HfTiSi4 (Pmma)

The starting structure is that of TiSi2 (Cmcm), with 1/2 of the Ti replaced by Hf in one ordered arrangement.

The geometry is from r2SCAN (our DFT code, 500 eV cutoff) under symmetry constraints. Single-point runs followed with the hybrid HSE06 (our DFT code). Values from PBEsol (our DFT code) and the machine-learned potential PET-OMat-S follow a separate relaxation.

Computing times, on virtual CPUs of a shared AMD EPYC server
Method | k-points | One run
r2SCAN (our DFT code) | 9×9×3 | 68 s on 1 CPU
r2SCAN (VASP) | 9×9×3 | not given
PBEsol (our DFT code) | 9×9×3 | 48 s on 1 CPU
r2SCAN+SOC (our DFT code) | 9×9×3 | 78 s on 2 CPUs
HSE06 (our DFT code) | 9×9×3 | 69 s on 8 CPUs
PET-OMat-S | n/a | under 1 s on 1 CPU
One run is the wall time to compute the 12-atom cell from scratch, at fixed geometry with those k-points, plus any analysis of its bands, orbitals and charges, which differs between methods.

HSE06 tends to make a metal's bands too wide and its moments too large, so a GGA is often nearer to measurement. The density of states is a broadened average over interpolated bands, and can be 20% or more from the value at the Fermi level itself.

{"space_group": "Pmma (No. 51)", "abc_angstrom": [3.609, 3.591, 14.047], "angles": [90, 90, 90], "sites": [["Si", "2f", 0.75, 0.5, 0.055], ["Si", "2f", 0.25, 0.5, 0.2618], ["Si", "2e", 0.25, 0, 0.444], ["Si", "2e", 0.25, 0, 0.7385], ["Ti", "2f", 0.25, 0.5, 0.5977], ["Hf", "2e", 0.25, 0, 0.1111]]}

Formation energy (eV/atom): r2SCAN gives −0.550, PBEsol gives −0.661, PET-OMat-S gives −0.547
Volume per atom (Å³): r2SCAN gives 15.17, PBEsol gives 14.89, PET-OMat-S gives 15.42
Bulk modulus (GPa): PBEsol gives 140, PET-OMat-S gives 127
Density of states within 0.4 eV of E_F (states/eV per atom): r2SCAN gives 0.25, HSE06 gives 0.21, PBEsol gives 0.27
Shear modulus (GPa): PBEsol gives 108, PET-OMat-S gives 87
Debye temperature from elasticity (K): PBEsol gives 553, PET-OMat-S gives 501
Highest phonon at Γ (cm⁻¹): PBEsol gives 466, PET-OMat-S gives 439

It has no band gap in r2SCAN, and the states at the Fermi level are mainly Ti d and Hf d. It has none in HSE06 either.

At 0 K, PBEsol finds no imaginary vibration at the zone centre.